Relaxed structures from a DFT study of Mg on Zn's site in ZnInGaO4 (R3m); ordered model, neutral

They can include metastable forms, forms that only their symmetry keeps from distorting, and reference structures, such as a clean host or a free molecule. Many lattices were held, and may come from another functional.

A supercell with the defect (9 Ga, 9 In, 1 Mg, 36 O and 8 Zn atoms), relaxed in r2SCAN:
63
Lattice="-4.9757 -8.6182 0 -9.9514 0 0 3.3171 -3.8303 -8.603" pbc="T T T"
Mg -6.634 -3.83 -8.542
O -1.656 -10.52 -8.054
O -4.963 -4.791 -8.054
O 1.646 -4.794 -8.055
O -8.293 -10.533 -8.05
O -4.975 -10.534 -8.047
O -6.635 -7.658 -8.047
O -3.314 -7.658 -8.046
O -0.002 -7.659 -8.045
O -1.659 -4.789 -8.045
O -6.636 -3.833 -6.178
Ga -11.612 -10.526 -6.081
Ga -8.291 -10.533 -6.075
Ga -4.978 -10.533 -6.072
O -9.95 -9.577 -6.085
O -6.635 -9.577 -6.095
O -3.322 -9.576 -6.091
Ga -9.953 -7.662 -6.075
Ga -6.634 -7.664 -6.072
Ga -3.319 -7.663 -6.072
O -8.293 -6.709 -6.085
O -4.977 -6.709 -6.091
O -1.662 -6.706 -6.087
Ga -8.302 -4.794 -6.084
Ga -4.969 -4.794 -6.081
Ga -1.66 -4.79 -6.075
O -3.316 -3.83 -6.085
O -0.005 -3.829 -6.085
O -9.953 -7.66 -4.121
O -6.63 -7.666 -4.115
O -3.321 -7.664 -4.114
O -8.283 -4.782 -4.132
O -4.989 -4.788 -4.129
O -1.658 -4.791 -4.121
O -6.64 -1.927 -4.129
O -3.311 -1.912 -4.119
O -0.002 -1.91 -4.115
In -9.951 -9.578 -3.057
In -8.291 -6.702 -3.052
In -9.949 -3.83 -3.053
In -3.318 -3.83 -3.057
In -13.275 -9.573 -3.033
In -6.627 -9.572 -3.025
In -11.609 -6.703 -3.046
In -4.976 -6.71 -3.033
In -6.633 -3.83 -3.038
O -11.604 -8.62 -1.988
O -8.296 -8.615 -1.986
O -9.945 -5.742 -1.988
O -6.635 -5.744 -1.984
O -3.315 -5.74 -1.988
O -8.292 -2.875 -1.983
O -4.972 -2.871 -1.986
O -1.657 -2.878 -1.986
O -4.972 -8.616 -1.938
Zn -11.605 -8.62 -0.013
Zn -8.298 -8.619 -0.013
Zn -9.949 -5.743 -0.012
Zn -6.633 -5.739 -0.008
Zn -3.317 -5.738 -0.013
Zn -8.287 -2.873 -0.008
Zn -4.975 -2.871 -0.012
Zn -1.663 -2.875 -0.013

A supercell with the defect (25 Ga, 25 In, 1 Mg, 100 O and 24 Zn atoms), relaxed in r2SCAN:
175
Lattice="-8.2929 -4.7879 8.603 0 9.5758 8.603 -8.2929 4.7879 -8.603" pbc="T T T"
Mg -8.293 4.788 -8.537
O -8.293 4.788 -6.187
Ga -9.961 3.825 -6.086
Ga -6.625 3.825 -6.086
Ga -8.293 6.714 -6.086
O -9.939 3.837 -4.135
O -6.647 3.837 -4.135
O -8.293 6.689 -4.135
In -9.95 1.916 -3.054
In -6.636 1.916 -3.054
In -11.609 4.789 -3.054
In -4.977 4.789 -3.054
In -9.952 7.659 -3.054
In -6.635 7.659 -3.054
In -13.268 1.915 -3.046
In -3.318 1.915 -3.046
In -8.293 4.788 -3.037
In -8.293 10.533 -3.046
O -11.604 2.876 -1.99
O -8.293 2.872 -1.986
O -4.983 2.876 -1.99
O -9.952 5.746 -1.986
O -6.634 5.746 -1.986
O -8.293 8.61 -1.99
Zn -11.609 2.873 -0.015
Zn -8.293 2.872 -0.011
Zn -4.977 2.873 -0.015
Zn -9.952 5.746 -0.011
Zn -6.634 5.746 -0.011
Zn -8.293 8.617 -0.015
O -13.268 1.916 0.553
O -9.952 1.914 0.555
O -6.634 1.914 0.555
O -3.319 1.916 0.553
O -11.611 4.788 0.555
O -8.293 4.788 0.552
O -4.975 4.788 0.555
O -9.952 7.661 0.555
O -6.634 7.661 0.555
O -8.293 10.532 0.553
Ga -11.606 -0.959 2.528
Ga -8.293 -0.959 2.533
Ga -4.98 -0.959 2.528
O -13.263 0.001 2.511
O -9.949 0.001 2.517
O -6.637 0.001 2.517
O -3.323 0.001 2.511
Ga -13.266 1.917 2.525
Ga -9.951 1.915 2.528
Ga -6.635 1.915 2.528
Ga -3.32 1.917 2.525
O -14.924 2.877 2.511
O -11.608 2.874 2.511
O -8.293 2.873 2.51
O -4.978 2.874 2.511
O -1.662 2.877 2.511
Ga -14.926 4.792 2.528
Ga -11.61 4.788 2.528
Ga -8.293 4.788 2.527
Ga -4.976 4.788 2.528
Ga -1.66 4.792 2.528
O -13.267 5.747 2.517
O -9.951 5.745 2.51
O -6.635 5.745 2.51
O -3.319 5.747 2.517
Ga -13.27 7.661 2.533
Ga -9.952 7.66 2.528
Ga -6.634 7.66 2.528
Ga -3.316 7.662 2.533
O -11.611 8.616 2.517
O -8.293 8.616 2.511
O -4.975 8.616 2.517
Ga -11.614 10.53 2.528
Ga -8.293 10.53 2.525
Ga -4.973 10.53 2.528
O -9.953 11.486 2.511
O -6.633 11.486 2.511
O -11.611 -0.958 4.482
O -8.293 -0.965 4.489
O -4.975 -0.958 4.482
O -13.268 1.915 4.48
O -9.951 1.916 4.483
O -6.635 1.916 4.483
O -3.318 1.915 4.48
O -14.928 4.787 4.482
O -11.609 4.788 4.483
O -8.293 4.788 4.483
O -4.977 4.788 4.483
O -1.658 4.787 4.482
O -13.275 7.664 4.488
O -9.951 7.659 4.483
O -6.635 7.659 4.483
O -3.311 7.664 4.488
O -11.61 10.534 4.482
O -8.293 10.532 4.48
O -4.976 10.534 4.482
In -8.293 -2.881 5.58
In -9.951 0 5.555
In -6.635 0 5.555
In -11.61 2.873 5.557
In -8.293 2.873 5.559
In -4.977 2.873 5.557
In -13.269 5.746 5.555
In -9.951 5.745 5.559
In -6.635 5.745 5.559
In -3.317 5.746 5.555
In -14.934 8.622 5.58
In -11.611 8.618 5.555
In -8.293 8.617 5.557
In -4.975 8.618 5.555
In -1.652 8.622 5.58
O -9.957 -1.912 6.622
O -6.629 -1.912 6.622
O -11.612 0.957 6.617
O -8.293 0.958 6.62
O -4.974 0.957 6.617
O -13.27 3.829 6.617
O -9.952 3.83 6.622
O -6.635 3.83 6.622
O -3.316 3.829 6.617
O -14.927 6.696 6.622
O -11.61 6.703 6.62
O -8.293 6.703 6.622
O -4.976 6.703 6.62
O -1.659 6.696 6.622
O -13.263 9.579 6.622
O -9.951 9.577 6.617
O -6.635 9.577 6.617
O -3.323 9.579 6.622
Zn -9.952 -1.905 8.595
Zn -6.634 -1.905 8.595
Zn -11.612 0.961 8.59
Zn -8.293 0.963 8.593
Zn -4.974 0.961 8.59
Zn -13.267 3.827 8.59
Zn -9.951 3.831 8.597
Zn -6.635 3.831 8.597
Zn -3.319 3.827 8.59
Zn -14.918 6.697 8.595
Zn -11.606 6.7 8.593
Zn -8.293 6.702 8.597
Zn -4.98 6.7 8.593
Zn -1.668 6.697 8.595
Zn -13.259 9.571 8.595
Zn -9.948 9.575 8.59
Zn -6.638 9.575 8.59
Zn -3.327 9.571 8.595
O -8.293 -2.857 9.15
O -14.914 8.61 9.15
O -1.672 8.61 9.15
O -9.953 0.008 9.161
O -6.633 0.008 9.161
O -11.61 2.873 9.162
O -8.293 2.874 9.164
O -4.976 2.873 9.162
O -13.262 5.74 9.161
O -9.95 5.745 9.164
O -6.636 5.745 9.164
O -3.324 5.74 9.161
O -11.602 8.615 9.161
O -8.293 8.617 9.162
O -4.984 8.615 9.161
O -8.293 0.961 11.122
Ga -8.293 2.875 11.139
O -9.951 3.831 11.118
O -6.635 3.831 11.118
Ga -9.949 5.744 11.139
Ga -6.637 5.744 11.139
O -11.607 6.701 11.121
O -8.293 6.702 11.118
O -4.979 6.701 11.121
O -8.293 2.878 13.096
O -9.947 5.742 13.096
O -6.639 5.742 13.096
O -8.293 4.788 15.274

A supercell with the defect (9 Ga, 9 In, 1 Mg, 36 O and 8 Zn atoms), relaxed in HSE06:
63
Lattice="-4.9688 -8.6062 0 -9.9376 0 0 3.3125 -3.825 -8.6122" pbc="T T T"
Mg -6.625 -3.825 -8.558
O -1.655 -10.509 -8.053
O -4.96 -4.783 -8.054
O 1.647 -4.785 -8.055
O -8.282 -10.518 -8.049
O -4.968 -10.519 -8.047
O -6.626 -7.648 -8.047
O -3.31 -7.648 -8.046
O -0.002 -7.648 -8.046
O -1.657 -4.782 -8.046
O -6.628 -3.827 -6.168
Ga -11.596 -10.511 -6.083
Ga -8.281 -10.519 -6.076
Ga -4.972 -10.518 -6.074
O -9.937 -9.564 -6.085
O -6.627 -9.564 -6.092
O -3.318 -9.563 -6.09
Ga -9.94 -7.652 -6.077
Ga -6.626 -7.653 -6.074
Ga -3.315 -7.652 -6.074
O -8.283 -6.7 -6.084
O -4.971 -6.699 -6.09
O -1.66 -6.697 -6.085
Ga -8.291 -4.787 -6.085
Ga -4.963 -4.788 -6.082
Ga -1.658 -4.783 -6.077
O -3.313 -3.825 -6.084
O -0.005 -3.824 -6.084
O -6.621 -7.655 -4.115
O -3.318 -7.654 -4.115
O -9.94 -7.65 -4.122
O -8.273 -4.777 -4.132
O -4.981 -4.782 -4.129
O -1.657 -4.784 -4.122
O -6.631 -1.923 -4.129
O -3.308 -1.91 -4.119
O -0.002 -1.907 -4.115
In -9.938 -9.564 -3.064
In -11.594 -6.694 -3.055
In -8.28 -6.693 -3.06
In -9.936 -3.825 -3.06
In -3.314 -3.825 -3.064
In -13.257 -9.56 -3.04
In -6.618 -9.559 -3.034
In -4.97 -6.701 -3.04
In -6.625 -3.825 -3.048
O -11.589 -8.608 -2.001
O -8.284 -8.603 -1.999
O -4.966 -8.605 -1.95
O -9.933 -5.735 -2.002
O -6.626 -5.736 -1.997
O -3.311 -5.732 -2.001
O -8.28 -2.871 -1.997
O -4.966 -2.867 -2
O -1.655 -2.873 -1.999
Zn -11.591 -8.608 -0.017
Zn -8.285 -8.607 -0.017
Zn -9.936 -5.735 -0.017
Zn -6.624 -5.732 -0.013
Zn -3.314 -5.732 -0.017
Zn -8.277 -2.868 -0.013
Zn -4.969 -2.867 -0.017
Zn -1.66 -2.87 -0.017

A supercell with the defect (9 Ga, 9 In, 1 Mg, 36 O and 8 Zn atoms), relaxed in PBEsol:
63
Lattice="-4.9748 -8.6167 0 -9.9497 0 0 3.3166 -3.8296 -8.5971" pbc="T T T"
Mg -6.634 -3.829 -8.534
O -8.293 -10.531 -8.047
O -4.974 -10.532 -8.044
O -1.657 -10.51 -8.048
O -6.634 -7.656 -8.044
O -3.314 -7.657 -8.042
O -0.002 -7.658 -8.041
O -4.956 -4.795 -8.048
O -1.659 -4.788 -8.041
O 1.638 -4.797 -8.05
O -6.636 -3.833 -6.184
Ga -11.61 -10.522 -6.076
Ga -8.29 -10.532 -6.069
Ga -4.978 -10.531 -6.067
O -9.948 -9.575 -6.078
O -6.635 -9.576 -6.092
O -3.323 -9.574 -6.085
Ga -9.952 -7.661 -6.07
Ga -6.634 -7.663 -6.067
Ga -3.318 -7.661 -6.067
O -8.293 -6.709 -6.079
O -4.977 -6.709 -6.085
O -1.662 -6.705 -6.084
Ga -8.303 -4.794 -6.078
Ga -4.967 -4.795 -6.076
Ga -1.66 -4.789 -6.07
O -3.315 -3.829 -6.078
O -0.006 -3.829 -6.078
O -9.953 -7.658 -4.115
O -6.63 -7.665 -4.11
O -3.32 -7.662 -4.109
O -8.281 -4.781 -4.126
O -4.99 -4.787 -4.124
O -1.659 -4.791 -4.115
O -6.64 -1.928 -4.124
O -3.311 -1.912 -4.112
O -0.003 -1.91 -4.109
In -9.95 -9.576 -3.053
In -3.318 -3.829 -3.053
In -13.273 -9.572 -3.032
In -6.626 -9.57 -3.021
In -11.608 -6.702 -3.041
In -8.291 -6.701 -3.049
In -4.976 -6.71 -3.032
In -9.949 -3.83 -3.049
In -6.633 -3.83 -3.032
O -11.603 -8.619 -1.986
O -8.295 -8.613 -1.983
O -9.944 -5.741 -1.985
O -6.634 -5.744 -1.981
O -3.316 -5.739 -1.986
O -8.291 -2.874 -1.981
O -4.972 -2.87 -1.983
O -1.657 -2.878 -1.983
O -4.971 -8.615 -1.94
Zn -11.602 -8.619 -0.013
Zn -8.298 -8.617 -0.013
Zn -9.948 -5.742 -0.011
Zn -6.633 -5.737 -0.008
Zn -3.317 -5.736 -0.013
Zn -8.286 -2.874 -0.008
Zn -4.974 -2.87 -0.01
Zn -1.664 -2.875 -0.013
